Sc2Fe5C4 (Pbam)

The starting structure is that of Sc2Os5B4 (Pbam), with Os replaced by Fe, and B replaced by C.

Method
VASP relaxed the atoms and the lattice in PBE, with PBE PAW potentials (C, Sc_sv, Fe_pv), a 520 eV cutoff, Gaussian smearing of 0.1 eV and 3×3×9 k-points along the computed cell's own vectors. The spins are collinear and spin–orbit coupling is left out, so no moment has an orbital part. An atom's moment is the part within a sphere round it, so the atoms' moments needn't add up to the cell's. In a test, a search of spin orders like the one below ended with antiparallel spins for three in four known antiferromagnets, and with parallel ones for seven in eight ferromagnets.

Computing times, on virtual CPUs of a shared server
Method | k-points | Work | Runs | Total CPU time
PBE (VASP) | 3×3×9 | 1 cell of 22 atoms, relaxed | 7 | 4.7 h
A total includes any relaxation, mostly from another method's geometry, and further runs for band edges, spin states, other properties or references, whose cells and meshes can differ.

The PBE formation energy is against the pure elements, each relaxed by the same method, and has no fitted corrections. In a test on known compounds, such values lay typically 0.05 eV per atom from measured enthalpies, and over 0.18 in one case of ten. It doesn't show whether the crystal is stable against other compounds.

Structure
The crystal is orthorhombic (Pbam). Its 22-atom cell in JSON:
{"lattice_angstrom": [[8.3525, 0.0, 0.0], [0.0, 8.78, 0.0], [0.0, 0.0, 2.8665]], "species": ["C", "C", "C", "C", "C", "C", "C", "C", "Sc", "Sc", "Sc", "Sc", "Fe", "Fe", "Fe", "Fe", "Fe", "Fe", "Fe", "Fe", "Fe", "Fe"], "fractional": [[0.639, 0.1022, 0.5], [0.361, 0.8978, 0.5], [0.5227, 0.422, 0.5], [0.4773, 0.578, 0.5], [0.139, 0.3978, 0.5], [0.861, 0.6022, 0.5], [0.0227, 0.078, 0.5], [0.9773, 0.922, 0.5], [0.8267, 0.3203, 0.5], [0.1733, 0.6797, 0.5], [0.3267, 0.1797, 0.5], [0.6733, 0.8203, 0.5], [0.7905, 0.0648, 0.0], [0.2095, 0.9352, 0.0], [0.2905, 0.4352, 0.0], [0.7095, 0.5648, 0.0], [0.5729, 0.2763, 0.0], [0.4271, 0.7237, 0.0], [0.0729, 0.2237, 0.0], [0.9271, 0.7763, 0.0], [0.5, 0.0, 0.0], [0.0, 0.5, 0.0]]}

Spin moments in μB, in the same order of atoms:
PBE: 0.00 0.00 0.00 0.00 0.00 0.00 0.00 0.00 −0.01 −0.01 −0.01 −0.01 −0.13 −0.13 −0.13 −0.13 0.33 0.33 0.33 0.33 −0.31 −0.31

Results
Property | Method and value
Net spin moment of the 22-atom cell | PBE gives 0.11 μB
Formation energy | PBE gives −0.053 eV/atom
Volume | PBE gives 9.56 Å³ per atom

In PBE the state given has antiparallel spins that don't cancel, and no gap or one of under 0.1 eV. Its spins started with sizes of 3 μB on Fe. The crystal was first relaxed from a start with parallel spins, and two other patterns of signs were then tried at that geometry. The first state is the one given. The nearest other had antiparallel spins that cancel, and lay within 1 meV per atom of Fe of it, above or below. So small a difference leaves the true order open. The relaxation kept the symmetry of the atoms and their starting spins. Any distortions of under 0.02 Å were then averaged out.